Relaxed structures: Ga4SnO8

In Ga4SnO8, one Ga atom in 8 (4-fold site) was replaced by Al or Pb. All runs used one cell of 26 atoms, in which the atoms and the lattice relaxed.

Al substituting for Ga (4-fold site) in Ga4SnO8 (C2/m), 1 in 8, relaxed in PBEsol (VASP):
26
Lattice="0.0002 -6.1898 0.0006 6.0546 -1.5476 0.041 0.7489 1.5466 8.0132" pbc="T T T"
O 4.856 -6.193 0.693
O 4.856 -3.092 0.69
O 0.879 -3.089 1.834
O 0.886 -0.005 1.84
Ga 4.087 -6.191 2.375
Ga 4.086 -3.094 2.372
O 3.125 -4.642 2.557
O 3.123 -1.548 2.557
Ga 1.218 -4.642 2.953
Ga 1.218 -1.547 2.963
O 5.386 -6.195 3.731
O 5.371 -3.091 3.741
O 1.425 -3.091 4.333
O 1.452 -0.006 4.368
Ga 5.571 -4.648 5.123
Ga 5.581 -1.544 5.126
O 3.642 -4.693 5.486
O 3.648 -1.498 5.49
Ga 2.749 -3.094 5.667
Al 2.711 -0.002 5.663
O 5.92 -6.186 6.232
O 5.879 -3.101 6.238
O 1.956 -0.005 7.279
O 1.981 -3.092 7.357
Sn 0.773 -4.645 8.01
Sn 0.762 -1.547 8.007

Al substituting for Ga (4-fold site) in Ga4SnO8 (C2/m), 1 in 8, relaxed in optB88-vdW (CP2K):
26
Lattice="0.0006 -6.298 -0.0003 6.102 -1.575 0.0086 0.7115 1.5748 8.0917" pbc="T T T"
O 4.881 -6.302 0.647
O 4.885 -3.145 0.644
O 0.867 -3.146 1.859
O 0.875 -0.008 1.87
Ga 4.09 -6.306 2.347
Ga 4.089 -3.154 2.345
O 3.133 -4.73 2.561
O 3.131 -1.581 2.561
Ga 1.21 -4.724 2.997
Ga 1.208 -1.577 3.003
O 5.402 -6.305 3.732
O 5.383 -3.147 3.744
O 1.424 -3.142 4.378
O 1.452 -0.007 4.43
Ga 5.584 -4.726 5.132
Ga 5.598 -1.565 5.14
O 3.635 -4.786 5.531
O 3.645 -1.506 5.537
Ga 2.769 -3.144 5.737
Al 2.719 0 5.729
O 5.944 -6.287 6.25
O 5.886 -3.155 6.258
O 1.943 -0.002 7.344
O 1.969 -3.14 7.441
Sn 0.742 -4.723 8.086
Sn 0.727 -1.571 8.081

Pb substituting for Ga (4-fold site) in Ga4SnO8 (C2/m), 1 in 8, relaxed in PBEsol (VASP):
26
Lattice="0.0054 -6.3134 0.0148 6.148 -1.5837 -0.0123 0.6834 1.5586 8.124" pbc="T T T"
Sn 6.085 -4.75 0.031
Sn 6.031 -1.579 0
O 4.841 -6.303 0.663
O 4.823 -3.178 0.671
O 0.783 0.044 1.832
O 0.833 -3.184 1.881
Ga 4.086 -6.311 2.386
Ga 4.077 -3.166 2.389
O 3.124 -4.742 2.586
O 3.118 -1.579 2.559
Ga 1.172 -1.552 2.867
Ga 1.182 -4.736 2.967
O 5.389 -6.31 3.741
O 5.473 -3.188 3.665
O 1.348 0.009 4.237
O 1.421 -3.221 4.385
Ga 5.729 -4.72 5.092
Ga 5.701 -1.63 5.061
O 3.852 -1.834 5.525
O 3.89 -4.53 5.607
Ga 2.656 -3.19 5.795
Pb 2.832 -0.026 5.87
O 5.958 -6.358 6.237
O 6.23 -3.145 6.186
O 1.846 -3.202 7.476
O 1.861 -0.004 7.791

Pb substituting for Ga (4-fold site) in Ga4SnO8 (C2/m), 1 in 8, relaxed in optB88-vdW (CP2K):
26
Lattice="0.0067 -6.4522 0.0151 6.1829 -1.62 -0.1083 0.5601 1.5924 8.1821" pbc="T T T"
Sn 6.098 -4.853 -0.057
Sn 6.055 -1.607 -0.086
O 4.819 -6.443 0.538
O 4.796 -3.241 0.553
O 0.778 -3.255 1.921
O 0.726 0.053 1.884
Ga 4.049 -6.454 2.298
Ga 4.033 -3.238 2.293
O 3.097 -4.85 2.524
O 3.082 -1.614 2.478
Ga 1.149 -1.576 2.911
Ga 1.159 -4.844 3.025
O 5.455 -3.248 3.589
O 5.366 -6.461 3.675
O 1.355 0.011 4.33
O 1.361 -3.301 4.422
Ga 5.681 -4.811 5.003
Ga 5.685 -1.674 4.985
O 3.789 -1.897 5.431
O 3.815 -4.625 5.511
Ga 2.611 -3.262 5.853
Pb 2.908 -0.041 6.025
O 6.178 -3.225 6.129
O 5.832 -6.493 6.198
O 1.768 -3.281 7.551
O 1.722 0.004 7.873
